Relaxed structures: V6IrAl

In V6IrAl, one Ir atom in 4 was replaced by Ru or Ag. All runs used one cell of 32 atoms, in which the atoms and the lattice relaxed.

V6IrAl (Pm-3), relaxed in PBEsol:
{"group": "Pm-3", "cell": {"a": 4.733}, "sites": [["Al", "1b", 0.5, 0.5, 0.5], ["Ir", "1a", 0, 0, 0], ["V", "6g", 0, 0.2472, 0.5]]}

V6IrAl (Pm-3), relaxed in r2SCAN+SOC:
{"group": "Pm-3", "cell": {"a": 4.759}, "sites": [["Al", "1b", 0.5, 0.5, 0.5], ["Ir", "1a", 0, 0, 0], ["V", "6g", 0, 0.2474, 0.5]]}

V6IrAl (Pm-3), relaxed in HSE06:
{"group": "Pm-3", "cell": {"a": 4.734}, "sites": [["Al", "1b", 0.5, 0.5, 0.5], ["Ir", "1a", 0, 0, 0], ["V", "6g", 0, 0.2472, 0.5]]}

Ru substituting for Ir in V6IrAl (Pm-3), 1 in 4, relaxed in r2SCAN:
{"group": "Im-3", "cell": {"a": 9.516}, "sites": [["Al", "8c", 0.25, 0.25, 0.25], ["Ir", "6b", 0, 0, 0.5], ["Ru", "2a", 0, 0, 0], ["V", "24g", 0, 0.1236, 0.2496], ["V", "24g", 0, 0.3763, 0.2503]]}

Ru substituting for Ir in V6IrAl (Pm-3), 1 in 4, relaxed in PBEsol:
{"group": "Im-3", "cell": {"a": 9.462}, "sites": [["Al", "8c", 0.25, 0.25, 0.25], ["Ir", "6b", 0, 0, 0.5], ["Ru", "2a", 0, 0, 0], ["V", "24g", 0, 0.1234, 0.2495], ["V", "24g", 0, 0.3763, 0.2503]]}

Ru substituting for Ir in V6IrAl (Pm-3), 1 in 4, relaxed in r2SCAN+SOC:
{"group": "Im-3", "cell": {"a": 9.514}, "sites": [["Al", "8c", 0.25, 0.25, 0.25], ["Ir", "6b", 0, 0, 0.5], ["Ru", "2a", 0, 0, 0], ["V", "24g", 0, 0.1236, 0.2496], ["V", "24g", 0, 0.3762, 0.2503]]}

Ru substituting for Ir in V6IrAl (Pm-3), 1 in 4, relaxed in HSE06:
{"group": "Im-3", "cell": {"a": 9.462}, "sites": [["Al", "8c", 0.25, 0.25, 0.25], ["Ir", "6b", 0, 0, 0.5], ["Ru", "2a", 0, 0, 0], ["V", "24g", 0, 0.1237, 0.2495], ["V", "24g", 0, 0.3761, 0.2504]]}

Ag substituting for Ir in V6IrAl (Pm-3), 1 in 4, relaxed in r2SCAN:
{"group": "Im-3", "cell": {"a": 9.55}, "sites": [["Ag", "2a", 0, 0, 0], ["Al", "8c", 0.25, 0.25, 0.25], ["Ir", "6b", 0, 0, 0.5], ["V", "24g", 0, 0.1236, 0.2562], ["V", "24g", 0, 0.3753, 0.2512]]}

Ag substituting for Ir in V6IrAl (Pm-3), 1 in 4, relaxed in PBEsol:
{"group": "Im-3", "cell": {"a": 9.493}, "sites": [["Ag", "2a", 0, 0, 0], ["Al", "8c", 0.25, 0.25, 0.25], ["Ir", "6b", 0, 0, 0.5], ["V", "24g", 0, 0.1237, 0.256], ["V", "24g", 0, 0.3752, 0.2512]]}

Ag substituting for Ir in V6IrAl (Pm-3), 1 in 4, relaxed in r2SCAN+SOC:
{"group": "Im-3", "cell": {"a": 9.548}, "sites": [["Ag", "2a", 0, 0, 0], ["Al", "8c", 0.25, 0.25, 0.25], ["Ir", "6b", 0, 0, 0.5], ["V", "24g", 0, 0.1236, 0.2561], ["V", "24g", 0, 0.3752, 0.2512]]}

Ag substituting for Ir in V6IrAl (Pm-3), 1 in 4, relaxed in HSE06:
{"group": "Im-3", "cell": {"a": 9.502}, "sites": [["Ag", "2a", 0, 0, 0], ["Al", "8c", 0.25, 0.25, 0.25], ["Ir", "6b", 0, 0, 0.5], ["V", "24g", 0, 0.1233, 0.2566], ["V", "24g", 0, 0.3754, 0.251]]}
